Crystal record: Fe2SnPb (P-6m2)

This crystal was derived from Fe2SnGe (P-6m2; itself made from FeGe by substitution) by replacing Ge by Pb.

VASP relaxed the cell in PBEsol, with PBE PAW potentials (Fe, Sn_d, Pb_d), a 500 eV cutoff, Gaussian smearing of 0.1 eV. A copy was also relaxed with the machine-learned potential MACE-MPA-0.

Computing times, on virtual CPUs of a shared server
Method | k-points | One run
PBEsol (VASP) | 7×7×4 | 3 min on 12 CPUs
MACE-MPA-0 | n/a | under 1 s on 1 CPU
One run is the wall time to compute the 12-atom cell from scratch, at fixed geometry with those k-points, plus any analysis of its bands, orbitals and charges, which differs between methods.

The density of states is a broadened average over interpolated bands, and can be 20% or more from the value at the Fermi level itself. Bulk Fe2SnPb was computed with parallel spins. At its relaxed geometry under PBEsol, one antiparallel start ends about 90 meV per magnetic atom higher, and no other order was tried.

The crystal is hexagonal (P-6m2). Its primitive cell in fractional coordinates:
a, b, c = 5.316, 5.316, 8.816 Å; α, β, γ = 90°, 90°, 120°
Fe 0.5032 0.0064 0.7532
Fe 0.5032 0.4968 0.7532
Fe 0.9936 0.4968 0.7532
Fe 0.5032 0.0064 0.2468
Fe 0.5032 0.4968 0.2468
Fe 0.9936 0.4968 0.2468
Pb 0 0 0.7508
Pb 0 0 0.2492
Pb 0.3333 0.6667 0.5
Sn 0.3333 0.6667 0
Sn 0.6667 0.3333 0
Sn 0.6667 0.3333 0.5

Property | Method and value
Formation energy (eV/atom) | PBEsol gives 0.131, MACE-MPA-0 gives 0.191
Spin moment per atom (μB) | PBEsol gives 0.95
Volume per atom (Å³) | PBEsol gives 17.98, MACE-MPA-0 gives 18.90
Bulk modulus (GPa) | MACE-MPA-0 gives 95
Density of states within 0.4 eV of E_F (states/eV per atom) | PBEsol gives 0.88

It has no band gap in PBEsol, and the states at the Fermi level are mainly Fe d.

At 0 K, MACE-MPA-0 finds no imaginary vibration in a supercell of 48 atoms. In PBEsol it is unstable against its elements.